Relaxed structures: GeSi3O8

In GeSi3O8, one O atom in 16 (next to 2 Si) was replaced by N, Cl or As. All runs used one cell of 24 atoms, in which the atoms and the lattice relaxed.

GeSi3O8 (P-4), relaxed in PBEsol (Quantum ESPRESSO):
{"group": "P-4", "cell": {"a": 4.955, "c": 7.425}, "sites": [["Ge", "1a", 0, 0, 0], ["O", "4h", 0.1252, 0.2587, 0.8656], ["O", "4h", 0.2492, 0.6101, 0.6208], ["Si", "1d", 0.5, 0.5, 0.5], ["Si", "2g", 0, 0.5, 0.7428]]}

N substituting for O (next to 2 Si) in GeSi3O8 (P-4), 1 in 16, spin-polarized, relaxed in PBEsol (Quantum ESPRESSO):
24
Lattice="-5.015 4.9823 -0.0052 -4.9651 -4.9324 -0.0326 5.0184 -0.0045 7.49" pbc="T T T"
O -4.396 -3.618 0.923
O -5.698 -1.259 0.948
O -4.396 1.294 0.979
O -5.598 3.698 1.033
Si -4.988 -2.422 1.853
Si -4.96 2.494 1.918
N -3.576 -1.858 2.636
O -3.7 3.02 2.797
O -1.148 -3.023 2.886
O -1.198 1.986 2.883
Si -2.417 -2.457 3.739
Si -2.482 2.5 3.739
O -2.985 -3.688 4.645
O -3.024 1.246 4.622
O -1.925 -1.221 4.682
O -1.987 3.744 4.661
Si -2.48 0.032 5.556
Si 2.486 -0.008 5.58
O -3.696 -0.575 6.452
O 1.261 -0.609 6.466
O 3.685 0.569 6.514
O -1.293 0.664 6.47
Ge -0.016 0.02 7.466
Ge 4.998 -0.017 7.487

As substituting for O (next to 2 Si) in GeSi3O8 (P-4), 1 in 16, spin-polarized, relaxed in PBEsol (Quantum ESPRESSO):
24
Lattice="-5.1748 4.9869 -0.1271 -5.1232 -4.9347 -0.1618 5.3656 -0.001 7.6586" pbc="T T T"
O -4.649 -3.544 0.598
O -6.049 -1.245 0.723
O -4.633 1.319 0.744
O -0.449 -1.233 1.24
Si -5.192 -2.364 1.585
Si -4.966 2.459 1.848
As -3.366 -1.143 2.335
O -3.598 2.857 2.62
O -1.102 1.954 2.849
O -6.045 1.931 2.949
Si -2.434 2.419 3.661
Si -2.177 -2.448 3.856
O -2.934 1.154 4.554
O -2.051 3.687 4.598
O -2.841 -3.688 4.675
O -1.693 -1.272 4.906
Si -2.426 0.013 5.598
Si 2.637 -0.093 5.696
O -3.735 -0.596 6.358
O 1.275 -0.594 6.436
O -1.332 0.749 6.56
O 3.814 0.269 6.757
Ge 0.007 0.059 7.442
Ge 5.265 -0.065 7.654
